Mo2RhPt (Pmm2)

Mo2RhPt was built from Mo2RuPt (Pmm2; itself made from Ru by substitution) by replacing Ru by Rh.

How was it computed?
Structure relaxed by PBEsol in the program GPAW.

Computing times, on virtual CPUs of a shared server
Method | k-points | One run
PBEsol (GPAW) | 13×8×7 | 3 min on 4 CPUs
r2SCAN (GPAW) | 13×8×7 | 3.6 min on 8 CPUs
One run is the wall time to compute the 4-atom cell from scratch, at fixed geometry with those k-points, plus any analysis of its bands, orbitals and charges, which differs between methods.

The density of states is a broadened average over interpolated bands, and can be 20% or more from the value at the Fermi level itself. The Fermi velocity is from interpolated bands, which at times puts it 10 to 20% too low.

Where are the atoms?
The crystal is orthorhombic (Pmm2). Its primitive cell in JSON:
{"lattice_angstrom": [[2.7708, 0.0, 0.0], [0.0, 4.4334, 0.0], [0.0, 0.0, 4.773]], "species": ["Mo", "Mo", "Rh", "Pt"], "fractional": [[0.5, 0.5, 0.8307], [0.0, 0.5, 0.3357], [0.0, 0.0, 0.6667], [0.5, 0.0, 0.1668]]}

What does the calculation predict?
Formation energy (eV/atom): PBEsol gives −0.169
Volume per atom (Å³): PBEsol gives 14.66
Density of states at E_F (states/eV per atom): PBEsol gives 0.86
Mean Fermi velocity (10⁵ m/s): PBEsol gives 4.2

It has no band gap in PBEsol, and the states at the Fermi level are mainly Mo d and Rh d. With 17×10×10 k-points in place of 13×8×7, PBEsol gives a mean Fermi velocity of 4.6 × 10⁵ m/s. The machine-learned potential SevenNet-0 has no result, as its cell changes shape by over a third as it relaxes.

What is known of its stability?
At 0 K, local-orbital PBE in the program SIESTA finds no imaginary vibration at the zone centre.